Crystal record: GeRuSe4 (Cmmm)

GeRuSe4 was derived from PbRuO4 (Cmmm; itself made from RuO2 by substitution) by replacing O by Se, then replacing Pb by Ge.

How was it computed?
PBE: plane-wave DFT (VASP), gave the structure
MACE-MPA-0: machine-learned potential, relaxed for itself

Computing times, on virtual CPUs of a shared server
Method | k-points | One run
PBE (VASP) | 5×5×5 | 2.2 min on 4 CPUs
MACE-MPA-0 | n/a | under 1 s on 1 CPU
One run is the wall time to compute the 12-atom cell from scratch, at fixed geometry with those k-points, plus any analysis of its bands, orbitals and charges, which differs between methods.

A machine-learned potential finds that this structure, once disturbed, distorts and gains at least 137 meV per atom. The density of states is a broadened average over interpolated bands, and can be 20% or more from the value at the Fermi level itself.

Where are the atoms?
Orthorhombic, Cmmm (No. 65), with a = 8.279 Å, b = 8.287 Å, c = 3.949 Å
Se 4h (0.197, 0, 1/2), 4i (0, 0.318, 0)
Ru 2c (0, 1/2, 1/2)
Ge 2a (0, 0, 0)

What is known of its stability?
At 0 K, MACE-MPA-0 finds it unstable, with imaginary vibration at the zone centre (down to 66i cm⁻¹).

What does the calculation predict?
Formation energy (eV/atom): PBE gives 0.008, MACE-MPA-0 gives −0.029
Volume per atom (Å³): PBE gives 22.58, MACE-MPA-0 gives 23.06
Density of states within 0.4 eV of E_F (states/eV per atom): PBE gives 0.85

It has no band gap in PBE, and the states at the Fermi level are mainly Se p and Ru d.